Computed properties of Ca2Ga4SO7 (R3m)

This crystal was derived from CaIn2O4 (Fd-3m) by replacing 12.5% of the O by S in an ordered pattern, then replacing In by Ga.

How was it computed?
We optimised the atoms and lattice with plane-wave r2SCAN in our DFT code, keeping the symmetry. We then ran G0W0@r2SCAN (VASP) on the result.

Computing times, on virtual CPUs of a shared AMD EPYC server
Method | k-points | One run
r2SCAN (our DFT code) | 5×5×5 | 58 s on 1 CPU
r2SCAN-L (VASP) | 5×5×5 | not given
r2SCAN+D3(BJ)-ATM (our DFT code) | 5×5×5 | 22 s on 1 CPU
HSE06 (our DFT code) | 3×3×3 | 56 s on 1 CPU
DSH (our DFT code) | 3×3×3 | 79 s on 1 CPU
G0W0@r2SCAN (VASP) | 3×3×3 | not given
evGW0@r2SCAN (VASP) | 2×2×2 | not given
G0W0+BSE (VASP) | 4×4×4 | not given
One run is the wall time to compute the 14-atom cell from scratch, at fixed geometry with those k-points, plus any analysis of its bands, orbitals and charges, which differs between methods. One run of DSH (our DFT code) leaves out the run for its permittivity. The time of a method with +BSE in its name includes its semilocal bands and screening, but not the run whose gap it borrows.

A machine-learned potential finds that this structure, once disturbed, distorts and gains at least 78 meV per atom. The G0W0@r2SCAN gap is rough, as its basis and k-mesh aren't fully converged. The formation energy's elemental references include the S8 molecule.

Where are the atoms?
{"space_group": "R3m (No. 160, hexagonal axes)", "abc_angstrom": [6.289, 6.289, 15.222], "angles": [90, 90, 120], "sites": [["S", "3a", 0, 0, 0.8694], ["O", "3a", 0, 0, 0.3601], ["O", "9b", 0.1454, 0.2908, 0.2258], ["O", "9b", 0.2725, 0.1362, 0.0422], ["Ca", "3a", 0, 0, 0.6972], ["Ca", "3a", 0, 0, 0.4983], ["Ga", "3a", 0, 0, 0.1301], ["Ga", "9b", 0.3267, 0.1633, 0.297]]}

What does the calculation predict?
Property | Method and value
Band gap (eV) | r2SCAN gives 2.66, G0W0@r2SCAN gives 3.94
Formation energy (eV/atom) | r2SCAN gives −2.146
Volume per atom (Å³) | r2SCAN gives 12.42

In r2SCAN the gap is direct; the valence edge is mainly S p and O p. The self-consistent evGW0@r2SCAN in the program VASP gives a band gap of 4.15 eV. Excitons were added by the Bethe-Salpeter equation (G0W0+BSE, in VASP), on r2SCAN bands moved rigidly to the gap of G0W0@r2SCAN. The equation's k-mesh and limited bands can put its refractive index 5% off, or 10% near the absorption edge. Too narrow a borrowed gap puts the excitons too low by as much, and an index too high. In G0W0+BSE, the mean refractive index at 589 nm is 2.11.

What is known of its stability?
At 0 K, r2SCAN finds no imaginary vibration at the zone centre, though the machine-learned potential SevenNet-0 finds it unstable, with imaginary vibration at the zone centre (down to 50i cm⁻¹).